Computed properties of HfTi2C2N (P-3m1)

The starting structure is that of TiC (Fm-3m), with 1/3 of the C replaced by N and 1/3 of the Ti replaced by Hf in one ordered arrangement.

We optimised the atoms and lattice with plane-wave PBEsol in VASP, keeping the symmetry. For comparison we relaxed it with the machine-learned potential PET-OMAD-S.

Computing times, on virtual CPUs of a shared server
Method | k-points | One run
PBEsol (VASP) | 13×13×5 | 86 s on 1 CPU
TPSS (VASP) | 13×13×5 | 4.7 min on 1 CPU
PET-OMAD-S | n/a | under 1 s on 1 CPU
One run is the wall time to compute the 6-atom cell from scratch, at fixed geometry with those k-points, plus any analysis of its bands, orbitals and charges, which differs between methods.

The formation energy's elemental references include diamond-cubic C. The plasma energy is the unscreened one, from the bands' slopes on the Fermi surface, which was sampled on a fine grid of its own, and not on the k-mesh. It is not the plasmon's energy, which is shifted by transitions between bands. Among metals that have been measured, Drude fits to optical data mostly come within 10% of such values for simple and noble metals. They are up to about 40% lower for transition metals and their compounds, and lower still for strongly correlated ones. The mean over directions is a root mean square. Spin-orbit coupling can matter with Hf: in tests on metals with 5d elements, it lowered the plasma energy by 5% typically and 17% at most. The product ρλ of resistivity and mean free path follows from the Fermi surface alone, which was sampled on a fine grid of its own, and not on the k-mesh. It assumes one mean free path λ for all electrons, and gives neither ρ nor λ by itself. The smaller it is, the less resistivity a thin film's or wire's surfaces add. As a guide to real films it is rough: among metals that have been measured, fits to resistivity against thickness match it for some, and are larger for most, at times tenfold. The mean over directions is a harmonic one. Spin-orbit coupling can matter with Hf: in tests on W and Pt, it raised ρλ by 10 to 25%.

The crystal is trigonal, P-3m1 (No. 164), with a = 3.096 Å, c = 7.577 Å. Its sites are C 2d (1/3, 2/3, 0.183); N 1b (0, 0, 1/2); Ti 2d (2/3, 1/3, 0.338); Hf 1a (0, 0, 0).

Formation energy (eV/atom): PBEsol gives −1.273, PET-OMAD-S gives −1.295
Volume per atom (Å³): PBEsol gives 10.48, PET-OMAD-S gives 10.47
Drude plasma energy (mean over directions), in eV: PBEsol gives 5.11
Resistivity times mean free path, ρλ (mean over directions), in 10⁻¹⁶ Ω m²: PBEsol gives 12.9

It has no band gap in PBEsol, and the states at the Fermi level are mainly Ti d.

At 0 K, PET-OMAD-S finds no imaginary vibration in a supercell of 24 atoms.